Relaxed structures: MoSi4C5

Biaxial strain was applied to MoSi4C5 in the (0001) plane. Positive strain is tensile. Indices refer to the conventional cell of the ordered crystal (R3m). The atoms and the rest of the lattice relaxed, so that the only stress is the imposed one.

MoSi4C5 (R3m), relaxed in r2SCAN (VASP):
{"group": "R3m", "cell": {"a": 3.091, "c": 39.297}, "sites": [["C", "3a", 0, 0, 0.0057], ["C", "3a", 0, 0, 0.1336], ["C", "3a", 0, 0, 0.4028], ["C", "3a", 0, 0, 0.5948], ["C", "3a", 0, 0, 0.8642], ["Mo", "3a", 0, 0, 0.6488], ["Si", "3a", 0, 0, 0.054], ["Si", "3a", 0, 0, 0.182], ["Si", "3a", 0, 0, 0.4513], ["Si", "3a", 0, 0, 0.9129]]}

MoSi4C5 (R3m), -1% biaxial strain in the (0001) plane, relaxed in r2SCAN (VASP):
{"group": "R3m", "cell": {"a": 3.06, "c": 39.413}, "sites": [["C", "3a", 0, 0, 0.1358], ["C", "3a", 0, 0, 0.4052], ["C", "3a", 0, 0, 0.5971], ["C", "3a", 0, 0, 0.8663], ["C", "3a", 0, 0, 0.994], ["Mo", "3a", 0, 0, 0.3514], ["Si", "3a", 0, 0, 0.0873], ["Si", "3a", 0, 0, 0.5488], ["Si", "3a", 0, 0, 0.8181], ["Si", "3a", 0, 0, 0.946]]}

MoSi4C5 (R3m), -1% biaxial strain in the (0001) plane, relaxed in PBEsol (VASP):
{"group": "R3m", "cell": {"a": 3.056, "c": 39.394}, "sites": [["C", "3a", 0, 0, 0.1356], ["C", "3a", 0, 0, 0.4048], ["C", "3a", 0, 0, 0.5971], ["C", "3a", 0, 0, 0.8663], ["C", "3a", 0, 0, 0.9943], ["Mo", "3a", 0, 0, 0.3516], ["Si", "3a", 0, 0, 0.0872], ["Si", "3a", 0, 0, 0.5488], ["Si", "3a", 0, 0, 0.818], ["Si", "3a", 0, 0, 0.9462]]}

MoSi4C5 (R3m), -0.5% biaxial strain in the (0001) plane, relaxed in r2SCAN (VASP):
{"group": "R3m", "cell": {"a": 3.076, "c": 39.357}, "sites": [["C", "3a", 0, 0, 0.0058], ["C", "3a", 0, 0, 0.1336], ["C", "3a", 0, 0, 0.4028], ["C", "3a", 0, 0, 0.5948], ["C", "3a", 0, 0, 0.8642], ["Mo", "3a", 0, 0, 0.6487], ["Si", "3a", 0, 0, 0.054], ["Si", "3a", 0, 0, 0.182], ["Si", "3a", 0, 0, 0.4512], ["Si", "3a", 0, 0, 0.9128]]}

MoSi4C5 (R3m), -0.5% biaxial strain in the (0001) plane, relaxed in PBEsol (VASP):
{"group": "R3m", "cell": {"a": 3.071, "c": 39.331}, "sites": [["C", "3a", 0, 0, 0.0056], ["C", "3a", 0, 0, 0.1337], ["C", "3a", 0, 0, 0.4028], ["C", "3a", 0, 0, 0.5952], ["C", "3a", 0, 0, 0.8643], ["Mo", "3a", 0, 0, 0.6485], ["Si", "3a", 0, 0, 0.0538], ["Si", "3a", 0, 0, 0.182], ["Si", "3a", 0, 0, 0.4512], ["Si", "3a", 0, 0, 0.9129]]}

MoSi4C5 (R3m), +0.5% biaxial strain in the (0001) plane, relaxed in r2SCAN (VASP):
{"group": "R3m", "cell": {"a": 3.107, "c": 39.248}, "sites": [["C", "3a", 0, 0, 0.1358], ["C", "3a", 0, 0, 0.4051], ["C", "3a", 0, 0, 0.5973], ["C", "3a", 0, 0, 0.8664], ["C", "3a", 0, 0, 0.9944], ["Mo", "3a", 0, 0, 0.3511], ["Si", "3a", 0, 0, 0.0871], ["Si", "3a", 0, 0, 0.5487], ["Si", "3a", 0, 0, 0.8179], ["Si", "3a", 0, 0, 0.9461]]}

MoSi4C5 (R3m), +0.5% biaxial strain in the (0001) plane, relaxed in PBEsol (VASP):
{"group": "R3m", "cell": {"a": 3.102, "c": 39.209}, "sites": [["C", "3a", 0, 0, 0.0054], ["C", "3a", 0, 0, 0.1336], ["C", "3a", 0, 0, 0.4026], ["C", "3a", 0, 0, 0.5952], ["C", "3a", 0, 0, 0.8643], ["Mo", "3a", 0, 0, 0.6487], ["Si", "3a", 0, 0, 0.0538], ["Si", "3a", 0, 0, 0.1821], ["Si", "3a", 0, 0, 0.4512], ["Si", "3a", 0, 0, 0.9131]]}

MoSi4C5 (R3m), +1% biaxial strain in the (0001) plane, relaxed in r2SCAN (VASP):
{"group": "R3m", "cell": {"a": 3.122, "c": 39.195}, "sites": [["C", "3a", 0, 0, 0.0055], ["C", "3a", 0, 0, 0.1336], ["C", "3a", 0, 0, 0.4026], ["C", "3a", 0, 0, 0.5949], ["C", "3a", 0, 0, 0.8642], ["Mo", "3a", 0, 0, 0.649], ["Si", "3a", 0, 0, 0.0539], ["Si", "3a", 0, 0, 0.1821], ["Si", "3a", 0, 0, 0.4513], ["Si", "3a", 0, 0, 0.913]]}

MoSi4C5 (R3m), +1% biaxial strain in the (0001) plane, relaxed in PBEsol (VASP):
{"group": "R3m", "cell": {"a": 3.118, "c": 39.149}, "sites": [["C", "3a", 0, 0, 0.1357], ["C", "3a", 0, 0, 0.4048], ["C", "3a", 0, 0, 0.5975], ["C", "3a", 0, 0, 0.8664], ["C", "3a", 0, 0, 0.9948], ["Mo", "3a", 0, 0, 0.3512], ["Si", "3a", 0, 0, 0.0868], ["Si", "3a", 0, 0, 0.5488], ["Si", "3a", 0, 0, 0.8178], ["Si", "3a", 0, 0, 0.9462]]}

MoSi4C5 (R3m), +1% biaxial strain in the (0001) plane, other dimensions held, relaxed in r2SCAN (VASP):
{"group": "R3m", "cell": {"a": 3.122, "c": 39.302}, "sites": [["C", "3a", 0, 0, 0.0055], ["C", "3a", 0, 0, 0.1336], ["C", "3a", 0, 0, 0.4027], ["C", "3a", 0, 0, 0.5949], ["C", "3a", 0, 0, 0.8642], ["Mo", "3a", 0, 0, 0.6489], ["Si", "3a", 0, 0, 0.0539], ["Si", "3a", 0, 0, 0.1821], ["Si", "3a", 0, 0, 0.4513], ["Si", "3a", 0, 0, 0.913]]}

MoSi4C5 (R3m), +1% biaxial strain in the (0001) plane, other dimensions held, relaxed in PBEsol (VASP):
{"group": "R3m", "cell": {"a": 3.118, "c": 39.27}, "sites": [["C", "3a", 0, 0, 0.1357], ["C", "3a", 0, 0, 0.4048], ["C", "3a", 0, 0, 0.5974], ["C", "3a", 0, 0, 0.8664], ["C", "3a", 0, 0, 0.9947], ["Mo", "3a", 0, 0, 0.3513], ["Si", "3a", 0, 0, 0.0868], ["Si", "3a", 0, 0, 0.5488], ["Si", "3a", 0, 0, 0.8178], ["Si", "3a", 0, 0, 0.9462]]}
